Crystal record: RbAg2I3 (Cmcm)

This crystal was modelled from CsAg2I3 (Cmcm; itself made from CsCu2Cl3 by substitution) by replacing Cs by Rb.

How was it computed?
We optimised the atoms and lattice with plane-wave PBEsol in our DFT code, keeping the symmetry. We then ran the hybrid HSE06@PBE (GPAW) on the result. For comparison we relaxed it with the machine-learned potential SevenNet-0.

Computing times, on virtual CPUs of a shared Intel Xeon (Granite Rapids) server
Method | k-points | One run
PBEsol (our DFT code) | 3×3×4 | 2.1 min on 1 CPU
HSE06@PBE (GPAW) | 2×2×2 | not given
SevenNet-0 | n/a | under 1 s on 1 CPU
One run is the wall time to compute the 12-atom cell from scratch, at fixed geometry with those k-points, plus any analysis of its bands, orbitals and charges, which differs between methods.

Spin-orbit coupling is left out of the properties listed below, though the crystal holds I. The formation energy's elemental references include the I2 molecule.

Where are the atoms?
The crystal is orthorhombic (Cmcm). Its primitive cell in fractional coordinates:
a, b, c = 8.938, 8.938, 5.743 Å; α, β, γ = 90°, 90°, 103.86°
Ag 0.8197 0.8197 0
Ag 0.1803 0.1803 0
Ag 0.1803 0.1803 0.5
Ag 0.8197 0.8197 0.5
I 0.1126 0.8874 0.75
I 0.8874 0.1126 0.25
I 0.56 0.8417 0.75
I 0.44 0.1583 0.25
I 0.1583 0.44 0.75
I 0.8417 0.56 0.25
Rb 0.7131 0.2869 0.75
Rb 0.2869 0.7131 0.25

What is known of its stability?
At 0 K, PBEsol finds no imaginary vibration at the zone centre.

What does the calculation predict?
Property | PBEsol | HSE06@PBE | SevenNet-0
Band gap (eV) | 2.09 | 3.18 | n/a
Formation energy (eV/atom) | −0.793 | n/a | −0.803
Volume per atom (Å³) | 37.12 | n/a | 41.51
Bulk modulus (GPa) | 13 | n/a | 8

In PBEsol the gap is direct; the valence edge is mainly I p; the conduction edge is mainly Ag s and Rb s. Local-orbital PBE in the program SIESTA has no result, as its relaxation didn't settle in 14 steps.